Relaxed structures: CsGaS2

In CsGaS2, a fraction x of the S atoms was replaced by Te. Every composition used one cell of 8 atoms with 4 of these sites, and the atoms and the lattice relaxed.

CsGaTe2 (C2/c), relaxed in PBE (GPAW):
{"group": "C2/c", "cell": {"a": 8.549, "b": 13.227, "c": 6.785, "beta": 114.67}, "sites": [["Cs", "4e", 0, 0.367, 0.75], ["Ga", "4e", 0, 0.0035, 0.25], ["Te", "8f", 0.1854, 0.1109, 0.6043]]}
